Orthorhombic Ti2VMoSe8 from first principles

Ti2VMoSe8 was built from Ti2VMoTe8 (Pmm2; itself made from MoTe2 by substitution) by replacing Te by Se.

VASP relaxed the cell in r2SCAN+rVV10, with PBE PAW potentials (Ti_sv, V_sv, Se, Mo_sv), a 500 eV cutoff, Gaussian smearing of 0.1 eV. That geometry also served for BEEF-vdW (VASP). A copy was also relaxed with rev-vdW-DF2 (VASP).

Computing times, on virtual CPUs of a shared Intel Xeon server
Method | k-points | One run
r2SCAN+rVV10 (VASP) | 10×3×6 | not given
rev-vdW-DF2 (VASP) | 10×3×6 | not given
BEEF-vdW (VASP) | 10×3×6 | not given
PBEsol+DMFT (w2dynamics) | 10×6×4 | 18 min on 16 CPUs
One run is the wall time to compute the 12-atom cell from scratch, at fixed geometry with those k-points, plus any analysis of its bands, orbitals and charges, which differs between methods. DMFT's k-points and times are for primitive cells, which can have fewer atoms, and one run covers its bands and all the iterations of its loop.

BEEF-vdW is a GGA with nonlocal correlation for dispersion forces, fitted with surface chemistry in mind. The density of states is a broadened average over interpolated bands, and can be 20% or more from the value at the Fermi level itself.

Orthorhombic, Pmm2 (No. 25), with a = 3.401 Å, b = 12.790 Å, c = 5.907 Å
Ti 1b (0, 1/2, 0.835), 1d (1/2, 1/2, 0.335)
V 1a (0, 0, 0.168)
Mo 1c (1/2, 0, 0.663)
Se 2h (1/2, 0.3732, 0.668), 2g (0, 0.1243, 0.837), 2g (0, 0.3733, 0.168), 2h (1/2, 0.1229, 0.326)

Formation energy (eV/atom): r2SCAN+rVV10 gives −0.947, rev-vdW-DF2 gives −0.837
Volume per atom (Å³): r2SCAN+rVV10 gives 21.41, rev-vdW-DF2 gives 20.98
Density of states within 0.4 eV of E_F (states/eV per atom): r2SCAN+rVV10 gives 0.46, rev-vdW-DF2 gives 0.55, BEEF-vdW gives 0.55

It has no band gap in r2SCAN+rVV10, and the states at the Fermi level are mainly V d, Mo d and Ti d. Dynamical mean-field theory (PBEsol+DMFT in w2dynamics; U = 3.2 eV and J = 0.53 eV on Mo d; U = 3.7 eV and J = 0.57 eV on Ti d; U = 4.9 eV and J = 0.64 eV on V d; a static U of 3 eV on Se p) describes the paramagnet at 600 K. Such results depend on U and J, and some true Mott insulators stay metals. The paramagnet is a Fermi liquid. It has a mass enhancement of 1.3 and no large unscreened d moment.